La4AlGa3 (C2/m)

This crystal was modelled from LaAl (Cmcm) by replacing 75% of the Al by Ga in an ordered pattern.

Method
The geometry is from r2SCAN (our DFT code, 500 eV cutoff) under symmetry constraints. Values from PBEsol (our DFT code) and the machine-learned potential PET-OMAD-S follow a separate relaxation.

Computing times, on virtual CPUs of a shared AMD EPYC server
Method | k-points | One run
r2SCAN (our DFT code) | 6×6×6 | 1.7 min on 1 CPU
PBEsol (our DFT code) | 6×6×6 | 69 s on 1 CPU
PET-OMAD-S | n/a | under 1 s on 1 CPU
One run is the wall time to compute the 8-atom cell from scratch, at fixed geometry with those k-points, plus any analysis of its bands, orbitals and charges, which differs between methods.

The density of states is a broadened average over interpolated bands, and can be 20% or more from the value at the Fermi level itself.

Properties
Formation energy (eV/atom): r2SCAN gives −0.618, PBEsol gives −0.562, PET-OMAD-S gives −0.599
Volume per atom (Å³): r2SCAN gives 25.56, PBEsol gives 24.47, PET-OMAD-S gives 24.41
Bulk modulus (GPa): r2SCAN gives 59, PBEsol gives 61
Density of states within 0.4 eV of E_F (states/eV per atom): r2SCAN gives 0.56, PBEsol gives 0.63
Shear modulus (GPa): r2SCAN gives 36, PBEsol gives 36

It has no band gap in r2SCAN. PBEsol in the program GPAW has no result, as it didn't converge within the allowed steps. LDA in the program GPAW has no result, as it didn't converge within the allowed steps.

Stability
At 0 K, PBEsol finds no imaginary vibration at the zone centre, though PET-OMAD-S finds it unstable, with imaginary vibration at the zone centre (down to 121i cm⁻¹). Its r2SCAN energy of mixing from LaAl and LaGa in the Cmcm structure is −17 meV/atom.

Structure
data_La4AlGa3
_symmetry_space_group_name_H-M 'C2/m'
_symmetry_Int_Tables_number 12
_cell_length_a 7.714
_cell_length_b 9.277
_cell_length_c 5.715
_cell_angle_alpha 90
_cell_angle_beta 90.36
_cell_angle_gamma 90
loop_
_atom_site_label
_atom_site_fract_x
_atom_site_fract_y
_atom_site_fract_z
Ga1 0 0 0
Al1 0 0 0.5
Ga2 0.694 0 0.2554
La1 0.3351 0.1782 0.247